Relaxed structures: Sr2MgAg

Films of Sr2MgAg with (110) faces were cut to different thicknesses. Each has the bulk's composition, and bare surfaces. The in-plane lattice was held at the bulk's, and all atoms relaxed.

Sr2MgAg (P4/mmm), relaxed in PBEsol:
{"group": "P4/mmm", "cell": {"a": 3.88, "c": 8.404}, "sites": [["Ag", "1d", 0.5, 0.5, 0.5], ["Mg", "1c", 0.5, 0.5, 0], ["Sr", "2g", 0, 0, 0.2756]]}

The (110) surface of Sr2MgAg (P4/mmm), 5.5 Å film, relaxed in r2SCAN:
8
Lattice="8.533 0 0 0 5.5709 0 0 0 15.7728" pbc="T T F"
Sr 2.302 2.785 6.315
Sr 6.231 2.785 6.315
Mg 0 0 6.973
Ag 4.266 0 6.982
Mg 0 2.785 8.799
Ag 4.266 2.785 8.791
Sr 2.302 0 9.458
Sr 6.231 0 9.458

The (110) surface of Sr2MgAg (P4/mmm), 5.5 Å film, relaxed in PBEsol:
8
Lattice="8.4112 0 0 0 5.4849 0 0 0 15.7728" pbc="T T F"
Sr 2.275 2.742 6.332
Sr 6.136 2.742 6.332
Mg 0 0 6.981
Ag 4.206 0 6.998
Mg 0 2.742 8.792
Ag 4.206 2.742 8.775
Sr 2.275 0 9.441
Sr 6.136 0 9.441

The (110) surface of Sr2MgAg (P4/mmm), 8.3 Å film, relaxed in r2SCAN:
12
Lattice="8.533 0 0 0 5.5709 0 0 0 18.5456" pbc="T T F"
Sr 2.284 2.785 6.45
Sr 6.249 2.785 6.45
Ag 4.266 0 6.666
Mg 0 0 6.855
Sr 2.401 0 9.273
Sr 6.132 0 9.273
Mg 0 2.785 9.273
Ag 4.266 2.785 9.273
Mg 0 0 11.691
Ag 4.266 0 11.879
Sr 2.284 2.785 12.095
Sr 6.249 2.785 12.095

The (110) surface of Sr2MgAg (P4/mmm), 8.3 Å film, relaxed in PBEsol:
12
Lattice="8.4112 0 0 0 5.4849 0 0 0 18.5456" pbc="T T F"
Sr 2.266 2.742 6.483
Sr 6.145 2.742 6.483
Ag 4.206 0 6.708
Mg 0 0 6.883
Sr 2.369 0 9.273
Sr 6.042 0 9.273
Mg 0 2.742 9.273
Ag 4.206 2.742 9.273
Mg 0 0 11.663
Ag 4.206 0 11.837
Sr 2.266 2.742 12.063
Sr 6.145 2.742 12.063

The (110) surface of Sr2MgAg (P4/mmm), 11.1 Å film, relaxed in r2SCAN:
16
Lattice="8.533 0 0 0 5.5709 0 0 0 21.3183" pbc="T T F"
Sr 2.287 2.785 6.358
Sr 6.246 2.785 6.358
Ag 4.266 0 6.797
Mg 0 0 6.85
Ag 4.266 2.785 8.985
Mg 0 2.785 9.073
Sr 2.362 0 9.355
Sr 6.171 0 9.355
Sr 2.362 2.785 11.964
Sr 6.171 2.785 11.964
Mg 0 0 12.246
Ag 4.266 0 12.333
Mg 0 2.785 14.468
Ag 4.266 2.785 14.521
Sr 2.287 0 14.96
Sr 6.246 0 14.96

The (110) surface of Sr2MgAg (P4/mmm), 11.1 Å film, relaxed in PBEsol:
16
Lattice="8.4112 0 0 0 5.4849 0 0 0 21.3183" pbc="T T F"
Sr 2.266 2.742 6.412
Sr 6.145 2.742 6.412
Ag 4.206 0 6.85
Mg 0 0 6.91
Ag 4.206 2.742 9.008
Mg 0 2.742 9.115
Sr 2.34 0 9.375
Sr 6.072 0 9.375
Sr 2.34 2.742 11.943
Sr 6.072 2.742 11.943
Mg 0 0 12.203
Ag 4.206 0 12.311
Mg 0 2.742 14.408
Ag 4.206 2.742 14.469
Sr 2.266 0 14.906
Sr 6.145 0 14.906
